Relaxed structures: TaPt5

In TaPt5, every Pt atom was replaced by Co, Cu, Ag or Ir. Each began in the structure of TaPt5, and the atoms and the lattice relaxed within its symmetry.

TaPt5 (C2/m), relaxed in r2SCAN (our DFT code):
{"group": "C2/m", "cell": {"a": 8.988, "b": 3.898, "c": 5.628, "beta": 109.18}, "sites": [["Pt", "2c", 0, 0, 0.5], ["Pt", "4i", 0.1586, 0.5, 0.3223], ["Pt", "4i", 0.1652, 0.5, 0.8325], ["Ta", "2a", 0, 0, 0]]}

TaPt5 (C2/m), relaxed in PBEsol (our DFT code):
{"group": "C2/m", "cell": {"a": 8.916, "b": 3.891, "c": 5.591, "beta": 109.1}, "sites": [["Pt", "2c", 0, 0, 0.5], ["Pt", "4i", 0.1595, 0.5, 0.3237], ["Pt", "4i", 0.1652, 0.5, 0.8324], ["Ta", "2a", 0, 0, 0]]}

TaPt5 (C2/m), relaxed in BLYP (Quantum ESPRESSO):
{"group": "C2/m", "cell": {"a": 9.239, "b": 3.98, "c": 5.769, "beta": 109.03}, "sites": [["Pt", "2c", 0, 0, 0.5], ["Pt", "4i", 0.1561, 0.5, 0.3186], ["Pt", "4i", 0.1655, 0.5, 0.8328], ["Ta", "2a", 0, 0, 0]]}

TaPt5 (C2/m), relaxed in SOGGA (VASP):
{"group": "C2/m", "cell": {"a": 8.874, "b": 3.88, "c": 5.568, "beta": 109.1}, "sites": [["Pt", "2c", 0, 0, 0.5], ["Pt", "4i", 0.16, 0.5, 0.3246], ["Pt", "4i", 0.1652, 0.5, 0.8323], ["Ta", "2a", 0, 0, 0]]}

TaPt5 (C2/m), relaxed in r2SCAN+rVV10 (our DFT code):
{"group": "C2/m", "cell": {"a": 8.951, "b": 3.888, "c": 5.605, "beta": 109.19}, "sites": [["Pt", "2c", 0, 0, 0.5], ["Pt", "4i", 0.159, 0.5, 0.3231], ["Pt", "4i", 0.1653, 0.5, 0.8324], ["Ta", "2a", 0, 0, 0]]}

TaPt5 (C2/m), relaxed in HSE06 (our DFT code):
{"group": "C2/m", "cell": {"a": 8.974, "b": 3.877, "c": 5.63, "beta": 109.42}, "sites": [["Pt", "2c", 0, 0, 0.5], ["Pt", "4i", 0.159, 0.5, 0.3224], ["Pt", "4i", 0.1645, 0.5, 0.8321], ["Ta", "2a", 0, 0, 0]]}

TaPt5 (C2/m), relaxed in LDA (SIESTA):
{"group": "C2/m", "cell": {"a": 8.853, "b": 3.866, "c": 5.556, "beta": 109.2}, "sites": [["Pt", "2c", 0, 0, 0.5], ["Pt", "4i", 0.1601, 0.5, 0.3241], ["Pt", "4i", 0.1652, 0.5, 0.8327], ["Ta", "2a", 0, 0, 0]]}

TaCo5 (C2/m), spin-polarized, relaxed in PBEsol (our DFT code):
{"group": "C2/m", "cell": {"a": 7.964, "b": 3.536, "c": 5.07, "beta": 107.99}, "sites": [["Co", "2c", 0, 0, 0.5], ["Co", "4i", 0.1643, 0.5, 0.8168], ["Co", "4i", 0.1764, 0.5, 0.3502], ["Ta", "2a", 0, 0, 0]]}

TaCo5 (C2/m), spin-polarized, relaxed in SOGGA (VASP):
{"group": "C2/m", "cell": {"a": 7.942, "b": 3.525, "c": 5.055, "beta": 107.99}, "sites": [["Co", "2c", 0, 0, 0.5], ["Co", "4i", 0.1643, 0.5, 0.8165], ["Co", "4i", 0.1766, 0.5, 0.3504], ["Ta", "2a", 0, 0, 0]]}

TaCo5 (C2/m), spin-polarized, relaxed in r2SCAN+rVV10 (our DFT code):
{"group": "C2/m", "cell": {"a": 8.013, "b": 3.602, "c": 5.086, "beta": 108.15}, "sites": [["Co", "2c", 0, 0, 0.5], ["Co", "4i", 0.1616, 0.5, 0.8151], ["Co", "4i", 0.1777, 0.5, 0.3498], ["Ta", "2a", 0, 0, 0]]}

TaCo5 (C2/m), spin-polarized, relaxed in HSE06 (our DFT code) (doubtful):
{"group": "C2/m", "cell": {"a": 8.348, "b": 3.587, "c": 5.408, "beta": 108.33}, "sites": [["Co", "2c", 0, 0, 0.5], ["Co", "4i", 0.1663, 0.5, 0.3445], ["Co", "4i", 0.1665, 0.5, 0.8214], ["Ta", "2a", 0, 0, 0]]}

TaCu5 (C2/m), relaxed in SOGGA (VASP):
{"group": "C2/m", "cell": {"a": 8.694, "b": 2.652, "c": 7.062, "beta": 113.74}, "sites": [["Cu", "2c", 0, 0, 0.5], ["Cu", "4i", 0.1654, 0.5, 0.3469], ["Cu", "4i", 0.1727, 0.5, 0.8205], ["Ta", "2a", 0, 0, 0]]}

TaCu5 (C2/m), relaxed in r2SCAN+rVV10 (our DFT code):
{"group": "C2/m", "cell": {"a": 8.742, "b": 2.669, "c": 7.01, "beta": 113.4}, "sites": [["Cu", "2c", 0, 0, 0.5], ["Cu", "4i", 0.1649, 0.5, 0.348], ["Cu", "4i", 0.174, 0.5, 0.8202], ["Ta", "2a", 0, 0, 0]]}

TaCu5 (C2/m), relaxed in HSE06 (our DFT code):
{"group": "C2/m", "cell": {"a": 8.87, "b": 2.694, "c": 7.15, "beta": 113.66}, "sites": [["Cu", "2c", 0, 0, 0.5], ["Cu", "4i", 0.1647, 0.5, 0.346], ["Cu", "4i", 0.1745, 0.5, 0.8234], ["Ta", "2a", 0, 0, 0]]}

TaAg5 (C2/m), relaxed in PBEsol (our DFT code):
{"group": "C2/m", "cell": {"a": 9.566, "b": 2.787, "c": 8.358, "beta": 116.06}, "sites": [["Ag", "2c", 0, 0, 0.5], ["Ag", "4i", 0.1654, 0.5, 0.333], ["Ag", "4i", 0.1685, 0.5, 0.8339], ["Ta", "2a", 0, 0, 0]]}

TaAg5 (C2/m), relaxed in SOGGA (VASP):
{"group": "C2/m", "cell": {"a": 9.521, "b": 2.78, "c": 8.31, "beta": 116.03}, "sites": [["Ag", "2c", 0, 0, 0.5], ["Ag", "4i", 0.1654, 0.5, 0.3334], ["Ag", "4i", 0.1686, 0.5, 0.8336], ["Ta", "2a", 0, 0, 0]]}

TaAg5 (C2/m), relaxed in r2SCAN+rVV10 (our DFT code):
{"group": "C2/m", "cell": {"a": 9.609, "b": 2.791, "c": 8.422, "beta": 116.06}, "sites": [["Ag", "2c", 0, 0, 0.5], ["Ag", "4i", 0.1656, 0.5, 0.3333], ["Ag", "4i", 0.1686, 0.5, 0.8338], ["Ta", "2a", 0, 0, 0]]}

TaAg5 (C2/m), relaxed in HSE06 (our DFT code):
{"group": "C2/m", "cell": {"a": 9.713, "b": 2.81, "c": 8.55, "beta": 116.11}, "sites": [["Ag", "2c", 0, 0, 0.5], ["Ag", "4i", 0.1651, 0.5, 0.3318], ["Ag", "4i", 0.1686, 0.5, 0.835], ["Ta", "2a", 0, 0, 0]]}

TaIr5 (C2/m), relaxed in PBEsol (our DFT code):
{"group": "C2/m", "cell": {"a": 8.672, "b": 3.875, "c": 5.462, "beta": 108.41}, "sites": [["Ir", "2c", 0, 0, 0.5], ["Ir", "4i", 0.1637, 0.5, 0.33], ["Ir", "4i", 0.1679, 0.5, 0.8291], ["Ta", "2a", 0, 0, 0]]}

TaIr5 (C2/m), relaxed in BLYP (Quantum ESPRESSO):
{"group": "C2/m", "cell": {"a": 8.904, "b": 3.969, "c": 5.599, "beta": 108.42}, "sites": [["Ir", "2c", 0, 0, 0.5], ["Ir", "4i", 0.1618, 0.5, 0.3272], ["Ir", "4i", 0.1683, 0.5, 0.8292], ["Ta", "2a", 0, 0, 0]]}

TaIr5 (C2/m), relaxed in SOGGA (VASP):
{"group": "C2/m", "cell": {"a": 8.65, "b": 3.866, "c": 5.45, "beta": 108.42}, "sites": [["Ir", "2c", 0, 0, 0.5], ["Ir", "4i", 0.164, 0.5, 0.3304], ["Ir", "4i", 0.1678, 0.5, 0.829], ["Ta", "2a", 0, 0, 0]]}

TaIr5 (C2/m), relaxed in r2SCAN+rVV10 (our DFT code):
{"group": "C2/m", "cell": {"a": 8.688, "b": 3.876, "c": 5.469, "beta": 108.44}, "sites": [["Ir", "2c", 0, 0, 0.5], ["Ir", "4i", 0.1632, 0.5, 0.3292], ["Ir", "4i", 0.1681, 0.5, 0.8289], ["Ta", "2a", 0, 0, 0]]}

TaIr5 (C2/m), relaxed in HSE06 (our DFT code):
{"group": "C2/m", "cell": {"a": 8.685, "b": 3.868, "c": 5.462, "beta": 108.4}, "sites": [["Ir", "2c", 0, 0, 0.5], ["Ir", "4i", 0.1618, 0.5, 0.3267], ["Ir", "4i", 0.1682, 0.5, 0.828], ["Ta", "2a", 0, 0, 0]]}

TaIr5 (C2/m), relaxed in LDA (SIESTA):
{"group": "C2/m", "cell": {"a": 8.617, "b": 3.856, "c": 5.427, "beta": 108.42}, "sites": [["Ir", "2c", 0, 0, 0.5], ["Ir", "4i", 0.1635, 0.5, 0.3292], ["Ir", "4i", 0.1679, 0.5, 0.8299], ["Ta", "2a", 0, 0, 0]]}

TaIr5 (C2/m), held on the lattice of TaPt5, relaxed in r2SCAN (our DFT code):
{"group": "C2/m", "cell": {"a": 8.989, "b": 3.898, "c": 5.627, "beta": 109.17}, "sites": [["Ir", "2c", 0, 0, 0.5], ["Ir", "4i", 0.1616, 0.5, 0.3277], ["Ir", "4i", 0.1679, 0.5, 0.8277], ["Ta", "2a", 0, 0, 0]]}

TaIr5 (C2/m), held on the lattice of TaPt5, relaxed in PBEsol (our DFT code):
{"group": "C2/m", "cell": {"a": 8.916, "b": 3.891, "c": 5.591, "beta": 109.1}, "sites": [["Ir", "2c", 0, 0, 0.5], ["Ir", "4i", 0.1628, 0.5, 0.3292], ["Ir", "4i", 0.1678, 0.5, 0.8282], ["Ta", "2a", 0, 0, 0]]}

TaIr5 (C2/m), held on the lattice of TaPt5, relaxed in SOGGA (VASP):
{"group": "C2/m", "cell": {"a": 8.874, "b": 3.88, "c": 5.568, "beta": 109.1}, "sites": [["Ir", "2c", 0, 0, 0.5], ["Ir", "4i", 0.1633, 0.5, 0.3299], ["Ir", "4i", 0.1678, 0.5, 0.8281], ["Ta", "2a", 0, 0, 0]]}

TaIr5 (C2/m), held on the lattice of TaPt5, relaxed in r2SCAN+rVV10 (our DFT code):
{"group": "C2/m", "cell": {"a": 8.95, "b": 3.888, "c": 5.605, "beta": 109.19}, "sites": [["Ir", "2c", 0, 0, 0.5], ["Ir", "4i", 0.162, 0.5, 0.3282], ["Ir", "4i", 0.1679, 0.5, 0.8279], ["Ta", "2a", 0, 0, 0]]}

TaIr5 (C2/m), held on the lattice of TaPt5, relaxed in HSE06 (our DFT code):
{"group": "C2/m", "cell": {"a": 8.974, "b": 3.877, "c": 5.629, "beta": 109.42}, "sites": [["Ir", "2c", 0, 0, 0.5], ["Ir", "4i", 0.1605, 0.5, 0.3256], ["Ir", "4i", 0.1675, 0.5, 0.8272], ["Ta", "2a", 0, 0, 0]]}
